Computed properties of HfH2Te2 (C2/m)

This crystal was derived from HfH2Se2 (C2/m) by replacing Se by Te. Relaxed with r2SCAN+D3(BJ) (GPAW) in place of r2SCAN+D3(BJ) (VASP), this cell has proportions that differ by 2%, so its geometry is uncertain.

How was it computed?
r2SCAN+D3(BJ): meta-GGA DFT (VASP), gave the structure
rev-vdW-DF2: plane-wave DFT (VASP), relaxed for itself
RPA@r2SCAN: random-phase approximation (VASP), at the r2SCAN+D3(BJ) geometry

Computing times, on virtual CPUs of a shared Intel Xeon server
Method | k-points | One run
r2SCAN+D3(BJ) (VASP) | 11×11×4 | not given
r2SCAN+D3(BJ) (GPAW) | 11×11×4 | 3.9 min on 2 CPUs
rev-vdW-DF2 (VASP) | 11×11×4 | not given
r2SCAN (GPAW) | 11×11×4 | 3.8 min on 2 CPUs
HSE06+D3(BJ) (VASP) | 10×10×4 | not given
RPA@r2SCAN (VASP) | n/a | not given
One run is the wall time to compute the 5-atom cell from scratch, at fixed geometry with those k-points, plus any analysis of its bands, orbitals and charges, which differs between methods. HSE06+D3(BJ) (VASP) takes its exact exchange from every second k-point along each axis. The RPA's time for a cell covers about twenty starts of its program, on the primitive cell and several k-meshes, which count as one run.

The RPA's numerical error is about 5 meV per atom in a crystal with a clear gap and 15 in one without, or at times three times that, so it doesn't resolve smaller differences. The density of states is a broadened average over interpolated bands, and can be 20% or more from the value at the Fermi level itself.

Where are the atoms?
data_HfH2Te2
_symmetry_space_group_name_H-M 'C2/m'
_symmetry_Int_Tables_number 12
_cell_length_a 6.876
_cell_length_b 3.972
_cell_length_c 9.146
_cell_angle_alpha 90
_cell_angle_beta 90.53
_cell_angle_gamma 90
loop_
_atom_site_label
_atom_site_fract_x
_atom_site_fract_y
_atom_site_fract_z
H1 0.0322 0 0.533
Te1 0.6688 0 0.1907
Hf1 0 0 0

What is known of its stability?
At 0 K, rev-vdW-DF2 finds it unstable, with imaginary vibration at the zone centre (down to 134i cm⁻¹).

What does the calculation predict?
Method | Formation energy (eV/atom) | Volume per atom (Å³) | Bulk modulus (GPa) | Density of states at E_F (states/eV per atom)
r2SCAN+D3(BJ) | −0.562 | 24.98 | 12 | 0.12
rev-vdW-DF2 | −0.458 | 25.14 | n/a | 0.18
RPA@r2SCAN | −0.522 | n/a | n/a | n/a

It has no band gap in r2SCAN+D3(BJ), and the states at the Fermi level are mainly Hf d and Te p. In GPAW, r2SCAN+D3(BJ) gives a volume per atom of 24.36 Å³. Local-orbital LDA in the program SIESTA has no result, as its relaxation didn't settle in 14 steps.